Crystal record: Pb2RuBiO6 (Fm-3m)

This crystal was modelled from Ba2RuBiO6 (Fm-3m) by replacing Ba by Pb.

HSE06: hybrid DFT (VASP), gave the structure
r2SCAN: meta-GGA DFT (VASP), relaxed for itself
MACE-MPA-0: machine-learned potential, relaxed for itself
r2SCAN+rVV10: meta-GGA DFT (VASP), at the HSE06 geometry

Computing times, on virtual CPUs of a shared Intel Xeon server
Method | k-points | One run
HSE06 (VASP) | 3×3×3 | not given
r2SCAN (VASP) | 7×7×7 | not given
r2SCAN+rVV10 (VASP) | 7×7×7 | not given
MVS (VASP) | 7×7×7 | not given
HSE03 (VASP) | 3×3×3 | not given
MACE-MPA-0 | n/a | under 1 s on 1 CPU
PBEsol+DMFT (w2dynamics) | 10×10×10 | 18 min on 8 CPUs
One run is the wall time to compute the 10-atom cell from scratch, at fixed geometry with those k-points, plus any analysis of its bands, orbitals and charges, which differs between methods. Semilocal runs correct the energies, forces and stresses of HSE06 (VASP) and HSE03 (VASP) for a coarse k-mesh, and a single run's time leaves them out. DMFT's k-points and times are for primitive cells, which can have fewer atoms, and one run covers its bands and all the iterations of its loop.

A machine-learned potential finds that this structure, once disturbed, distorts and gains at least 95 meV per atom. Spin-orbit coupling is left out of the properties listed below, though the crystal holds Bi and Pb. The HSE06 k-mesh is coarse, which can put its gap about 0.05 eV off. The spins were started parallel, and another order may lie lower.

The crystal is cubic (Fm-3m). Its primitive cell in fractional coordinates:
a, b, c = 5.922, 5.922, 5.922 Å; α, β, γ = 60°, 60°, 60°
O 0.7304 0.2696 0.2696
O 0.2696 0.7304 0.7304
O 0.2696 0.7304 0.2696
O 0.7304 0.2696 0.7304
O 0.2696 0.2696 0.7304
O 0.7304 0.7304 0.2696
Ru 0.5 0.5 0.5
Pb 0.25 0.25 0.25
Pb 0.75 0.75 0.75
Bi 0 0 0

At 0 K, MACE-MPA-0 finds it unstable, with imaginary vibration at the zone centre (down to 216i cm⁻¹).

Method | Band gap (eV) | Formation energy (eV/atom) | Spin moment per atom (μB) | Volume per atom (Å³)
HSE06 | 0.78 | −0.930 | 0.30 | 14.68
r2SCAN | 0.15 | −1.121 | 0.30 | 14.81
MACE-MPA-0 | n/a | −1.074 | n/a | 15.25
r2SCAN+rVV10 | 0.15 | n/a | 0.30 | n/a

In HSE06 the conduction edge is mainly Ru d. Dynamical mean-field theory (PBEsol+DMFT in w2dynamics; U = 4.8 eV and J = 0.62 eV on Ru d; a static U of 8 eV on O p) describes the paramagnet at 600 K. Such results depend on U and J, and a gap is typically 0.6 eV off. The paramagnet is an insulator, whose states are 9% Ru d just below the gap and 73% just above. It has a gap of about 0.4 eV and unscreened d moments of up to 2.4 μB.